Relaxed structures: W3CoB3

In W3CoB3, one W atom in 18 (15-fold site) was replaced by Nb or Mo. All runs used one cell of 42 atoms, in which the atoms and the lattice relaxed.

W3CoB3 (Cmcm), relaxed in r2SCAN+SOC:
{"group": "Cmcm", "cell": {"a": 3.167, "b": 8.409, "c": 10.727}, "sites": [["B", "4c", 0, 0.2915, 0.75], ["B", "8f", 0, 0.4153, 0.6021], ["Co", "4a", 0, 0, 0], ["W", "4c", 0, 0.0014, 0.25], ["W", "8f", 0, 0.2886, 0.1064]]}

W3CoB3 (Cmcm), relaxed in HSE06:
{"group": "Cmcm", "cell": {"a": 3.155, "b": 8.388, "c": 10.701}, "sites": [["B", "4c", 0, 0.292, 0.75], ["B", "8f", 0, 0.4161, 0.6016], ["Co", "4a", 0, 0, 0], ["W", "4c", 0, 0.0005, 0.25], ["W", "8f", 0, 0.2883, 0.1062]]}

W3CoB3 (Cmcm), relaxed in HSE12s:
{"group": "Cmcm", "cell": {"a": 3.147, "b": 8.365, "c": 10.68}, "sites": [["B", "4c", 0, 0.2921, 0.75], ["B", "8f", 0, 0.4162, 0.6015], ["Co", "4a", 0, 0, 0], ["W", "4c", 0, 0.0003, 0.25], ["W", "8f", 0, 0.2886, 0.1061]]}

Nb substituting for W (15-fold site) in W3CoB3 (Cmcm), 1 in 18, relaxed in r2SCAN:
{"group": "Amm2", "cell": {"a": 10.739, "b": 9.515, "c": 8.426}, "sites": [["B", "2a", 0, 0, 0.0393], ["B", "2b", 0.5, 0, 0.6246], ["B", "4c", 0.148, 0, 0.9177], ["B", "4c", 0.3524, 0, 0.7481], ["B", "4d", 0, 0.1674, 0.5432], ["B", "4e", 0.5, 0.1667, 0.1246], ["B", "8f", 0.1486, 0.1676, 0.4192], ["B", "8f", 0.3523, 0.1666, 0.2486], ["Co", "4c", 0.2516, 0, 0.334], ["Co", "8f", 0.2507, 0.1665, 0.8329], ["Nb", "2a", 0, 0, 0.3329], ["W", "2b", 0.5, 0, 0.3318], ["W", "4c", 0.144, 0, 0.6227], ["W", "4c", 0.3564, 0, 0.0447], ["W", "4d", 0, 0.167, 0.8347], ["W", "4e", 0.5, 0.1665, 0.8316], ["W", "8f", 0.1448, 0.1668, 0.1219], ["W", "8f", 0.3563, 0.1667, 0.5446]]}

Nb substituting for W (15-fold site) in W3CoB3 (Cmcm), 1 in 18, relaxed in PBEsol:
{"group": "Amm2", "cell": {"a": 10.707, "b": 9.494, "c": 8.403}, "sites": [["B", "2a", 0, 0, 0.0395], ["B", "2b", 0.5, 0, 0.6244], ["B", "4c", 0.1481, 0, 0.9178], ["B", "4c", 0.3523, 0, 0.7481], ["B", "4d", 0, 0.1673, 0.5432], ["B", "4e", 0.5, 0.1667, 0.1245], ["B", "8f", 0.1486, 0.1675, 0.4192], ["B", "8f", 0.3522, 0.1666, 0.2485], ["Co", "4c", 0.2515, 0, 0.334], ["Co", "8f", 0.2506, 0.1665, 0.833], ["Nb", "2a", 0, 0, 0.3328], ["W", "2b", 0.5, 0, 0.332], ["W", "4c", 0.1439, 0, 0.6226], ["W", "4c", 0.3565, 0, 0.0448], ["W", "4d", 0, 0.1671, 0.8345], ["W", "4e", 0.5, 0.1665, 0.8318], ["W", "8f", 0.1446, 0.1668, 0.1219], ["W", "8f", 0.3564, 0.1667, 0.5447]]}

Nb substituting for W (15-fold site) in W3CoB3 (Cmcm), 1 in 18, relaxed in r2SCAN+SOC:
{"group": "Amm2", "cell": {"a": 10.737, "b": 9.514, "c": 8.424}, "sites": [["B", "2a", 0, 0, 0.0394], ["B", "2b", 0.5, 0, 0.6247], ["B", "4c", 0.148, 0, 0.9177], ["B", "4c", 0.3524, 0, 0.7482], ["B", "4d", 0, 0.1674, 0.5431], ["B", "4e", 0.5, 0.1667, 0.1247], ["B", "8f", 0.1486, 0.1676, 0.4191], ["B", "8f", 0.3523, 0.1666, 0.2486], ["Co", "4c", 0.2516, 0, 0.3339], ["Co", "8f", 0.2507, 0.1665, 0.8329], ["Nb", "2a", 0, 0, 0.3328], ["W", "2b", 0.5, 0, 0.3318], ["W", "4c", 0.1441, 0, 0.6227], ["W", "4c", 0.3563, 0, 0.0446], ["W", "4d", 0, 0.167, 0.8347], ["W", "4e", 0.5, 0.1665, 0.8317], ["W", "8f", 0.1448, 0.1669, 0.1219], ["W", "8f", 0.3563, 0.1667, 0.5446]]}

Nb substituting for W (15-fold site) in W3CoB3 (Cmcm), 1 in 18, relaxed in HSE06:
{"group": "Amm2", "cell": {"a": 10.711, "b": 9.479, "c": 8.402}, "sites": [["B", "2a", 0, 0, 0.039], ["B", "2b", 0.5, 0, 0.6251], ["B", "4c", 0.1487, 0, 0.9168], ["B", "4c", 0.3519, 0, 0.749], ["B", "4d", 0, 0.1673, 0.5426], ["B", "4e", 0.5, 0.1667, 0.1251], ["B", "8f", 0.149, 0.1676, 0.4181], ["B", "8f", 0.3517, 0.1665, 0.2495], ["Co", "4c", 0.2514, 0, 0.3339], ["Co", "8f", 0.2507, 0.1665, 0.8329], ["Nb", "2a", 0, 0, 0.3323], ["W", "2b", 0.5, 0, 0.3327], ["W", "4c", 0.1443, 0, 0.6224], ["W", "4c", 0.356, 0, 0.045], ["W", "4d", 0, 0.1669, 0.8338], ["W", "4e", 0.5, 0.1665, 0.8324], ["W", "8f", 0.145, 0.1669, 0.1219], ["W", "8f", 0.3559, 0.1667, 0.5448]]}

Nb substituting for W (15-fold site) in W3CoB3 (Cmcm), 1 in 18, relaxed in HSE12s:
{"group": "Amm2", "cell": {"a": 10.69, "b": 9.454, "c": 8.38}, "sites": [["B", "2a", 0, 0, 0.0389], ["B", "2b", 0.5, 0, 0.6253], ["B", "4c", 0.1487, 0, 0.9168], ["B", "4c", 0.3518, 0, 0.7491], ["B", "4d", 0, 0.1673, 0.5425], ["B", "4e", 0.5, 0.1667, 0.1253], ["B", "8f", 0.149, 0.1677, 0.418], ["B", "8f", 0.3517, 0.1665, 0.2497], ["Co", "4c", 0.2513, 0, 0.3338], ["Co", "8f", 0.2507, 0.1665, 0.8328], ["Nb", "2a", 0, 0, 0.3321], ["W", "2b", 0.5, 0, 0.3331], ["W", "4c", 0.1444, 0, 0.6226], ["W", "4c", 0.3559, 0, 0.0448], ["W", "4d", 0, 0.1668, 0.8336], ["W", "4e", 0.5, 0.1666, 0.8327], ["W", "8f", 0.145, 0.1669, 0.1222], ["W", "8f", 0.3558, 0.1667, 0.5445]]}

Mo substituting for W (15-fold site) in W3CoB3 (Cmcm), 1 in 18, relaxed in r2SCAN:
{"group": "Amm2", "cell": {"a": 10.727, "b": 9.502, "c": 8.41}, "sites": [["B", "2a", 0, 0, 0.0415], ["B", "2b", 0.5, 0, 0.6247], ["B", "4c", 0.1476, 0, 0.9181], ["B", "4c", 0.3522, 0, 0.7485], ["B", "4d", 0, 0.1668, 0.5419], ["B", "4e", 0.5, 0.1666, 0.1248], ["B", "8f", 0.148, 0.1667, 0.4183], ["B", "8f", 0.3522, 0.1667, 0.2485], ["Co", "4c", 0.2498, 0, 0.3333], ["Co", "8f", 0.25, 0.1665, 0.8334], ["Mo", "2a", 0, 0, 0.3353], ["W", "2b", 0.5, 0, 0.3318], ["W", "4c", 0.1436, 0, 0.6217], ["W", "4c", 0.3564, 0, 0.0447], ["W", "4d", 0, 0.1668, 0.8345], ["W", "4e", 0.5, 0.1667, 0.8319], ["W", "8f", 0.1436, 0.1665, 0.1219], ["W", "8f", 0.3564, 0.1668, 0.5448]]}

Mo substituting for W (15-fold site) in W3CoB3 (Cmcm), 1 in 18, relaxed in PBEsol:
{"group": "Amm2", "cell": {"a": 10.695, "b": 9.483, "c": 8.386}, "sites": [["B", "2a", 0, 0, 0.0418], ["B", "2b", 0.5, 0, 0.6245], ["B", "4c", 0.1477, 0, 0.9181], ["B", "4c", 0.3521, 0, 0.7485], ["B", "4d", 0, 0.1667, 0.542], ["B", "4e", 0.5, 0.1666, 0.1246], ["B", "8f", 0.148, 0.1667, 0.4183], ["B", "8f", 0.3521, 0.1667, 0.2485], ["Co", "4c", 0.2498, 0, 0.3333], ["Co", "8f", 0.25, 0.1666, 0.8334], ["Mo", "2a", 0, 0, 0.3354], ["W", "2b", 0.5, 0, 0.3319], ["W", "4c", 0.1435, 0, 0.6216], ["W", "4c", 0.3565, 0, 0.0447], ["W", "4d", 0, 0.1668, 0.8344], ["W", "4e", 0.5, 0.1667, 0.8319], ["W", "8f", 0.1435, 0.1665, 0.1219], ["W", "8f", 0.3565, 0.1668, 0.5448]]}

Mo substituting for W (15-fold site) in W3CoB3 (Cmcm), 1 in 18, relaxed in r2SCAN+SOC:
{"group": "Amm2", "cell": {"a": 10.727, "b": 9.498, "c": 8.408}, "sites": [["B", "2a", 0, 0, 0.0414], ["B", "2b", 0.5, 0, 0.6248], ["B", "4c", 0.1476, 0, 0.918], ["B", "4c", 0.3522, 0, 0.7486], ["B", "4d", 0, 0.1668, 0.5418], ["B", "4e", 0.5, 0.1666, 0.1249], ["B", "8f", 0.148, 0.1667, 0.4183], ["B", "8f", 0.3521, 0.1667, 0.2486], ["Co", "4c", 0.2498, 0, 0.3333], ["Co", "8f", 0.25, 0.1666, 0.8334], ["Mo", "2a", 0, 0, 0.3352], ["W", "2b", 0.5, 0, 0.3319], ["W", "4c", 0.1437, 0, 0.6218], ["W", "4c", 0.3564, 0, 0.0447], ["W", "4d", 0, 0.1668, 0.8344], ["W", "4e", 0.5, 0.1667, 0.832], ["W", "8f", 0.1437, 0.1665, 0.1219], ["W", "8f", 0.3564, 0.1668, 0.5448]]}

Mo substituting for W (15-fold site) in W3CoB3 (Cmcm), 1 in 18, relaxed in HSE06:
{"group": "Amm2", "cell": {"a": 10.701, "b": 9.462, "c": 8.386}, "sites": [["B", "2a", 0, 0, 0.0411], ["B", "2b", 0.5, 0, 0.6252], ["B", "4c", 0.1481, 0, 0.9171], ["B", "4c", 0.3516, 0, 0.7496], ["B", "4d", 0, 0.1667, 0.5411], ["B", "4e", 0.5, 0.1666, 0.1254], ["B", "8f", 0.1485, 0.1665, 0.4172], ["B", "8f", 0.3516, 0.1668, 0.2495], ["Co", "4c", 0.2498, 0, 0.3333], ["Co", "8f", 0.25, 0.1666, 0.8335], ["Mo", "2a", 0, 0, 0.3343], ["W", "2b", 0.5, 0, 0.3327], ["W", "4c", 0.1438, 0, 0.6215], ["W", "4c", 0.3562, 0, 0.0449], ["W", "4d", 0, 0.1669, 0.8336], ["W", "4e", 0.5, 0.1666, 0.8328], ["W", "8f", 0.1437, 0.1665, 0.1218], ["W", "8f", 0.3561, 0.1668, 0.545]]}

Mo substituting for W (15-fold site) in W3CoB3 (Cmcm), 1 in 18, relaxed in HSE12s:
{"group": "Amm2", "cell": {"a": 10.68, "b": 9.438, "c": 8.361}, "sites": [["B", "2a", 0, 0, 0.0409], ["B", "2b", 0.5, 0, 0.6253], ["B", "4c", 0.1482, 0, 0.917], ["B", "4c", 0.3515, 0, 0.7497], ["B", "4d", 0, 0.1666, 0.5409], ["B", "4e", 0.5, 0.1666, 0.1255], ["B", "8f", 0.1485, 0.1665, 0.4171], ["B", "8f", 0.3515, 0.1668, 0.2496], ["Co", "4c", 0.2498, 0, "1/3"], ["Co", "8f", 0.25, 0.1666, 0.8335], ["Mo", "2a", 0, 0, 0.334], ["W", "2b", 0.5, 0, 0.3329], ["W", "4c", 0.1439, 0, 0.6218], ["W", "4c", 0.3561, 0, 0.0446], ["W", "4d", 0, 0.1669, 0.8333], ["W", "4e", 0.5, 0.1666, 0.8331], ["W", "8f", 0.1438, 0.1665, 0.122], ["W", "8f", 0.3561, 0.1668, 0.5448]]}
